Orthorhombic Fe2SeTe from first principles

Fe2SeTe was derived from Mn2SeTe (P-4m2; itself made from MnSe by substitution) by replacing Mn by Fe.

GPAW relaxed the cell in PBEsol, with GPAW's PBE PAW data sets, plane waves to 600 eV, Gaussian smearing of 0.1 eV. That geometry also served for r2SCAN (our DFT code).

Computing times, on virtual CPUs of a shared Intel Xeon (Granite Rapids) server
Method | k-points | One run
PBEsol (GPAW) | 7×7×7 | 3.1 min on 8 CPUs
r2SCAN (our DFT code) | 7×7×7 | not given
One run is the wall time to compute the 8-atom cell from scratch, at fixed geometry with those k-points, plus any analysis of its bands, orbitals and charges, which differs between methods.

The density of states is a broadened average over interpolated bands, and can be 20% or more from the value at the Fermi level itself. Bulk Fe2SeTe was computed with one antiparallel order, which can lower its symmetry. At its relaxed geometry under PBEsol, the parallel order ends about 245 meV per magnetic atom higher, and no other order was tried.

data_Fe2SeTe
_symmetry_space_group_name_H-M 'C222'
_symmetry_Int_Tables_number 21
_cell_length_a 5.619
_cell_length_b 5.773
_cell_length_c 5.348
_cell_angle_alpha 90
_cell_angle_beta 90
_cell_angle_gamma 90
loop_
_atom_site_label
_atom_site_fract_x
_atom_site_fract_y
_atom_site_fract_z
Fe1 0.25 0.25 0.2159
Se1 0 0.5 0
Te1 0 0 0.5

In PBEsol it is unstable against its elements.

Property | Method and value
Formation energy (eV/atom) | PBEsol gives 0.146
Volume per atom (Å³) | PBEsol gives 21.69
Density of states within 0.4 eV of E_F (states/eV per atom) | PBEsol gives 1.29, r2SCAN gives 0.67

It has no band gap in PBEsol, and the states at the Fermi level are mainly Fe d. The machine-learned potential MACE-MPA-0 has no result, as it relaxes the crystal to another structure.

A sample of this composition has been made, with a cell that fits P4/nmm (Ingle et al., 2014).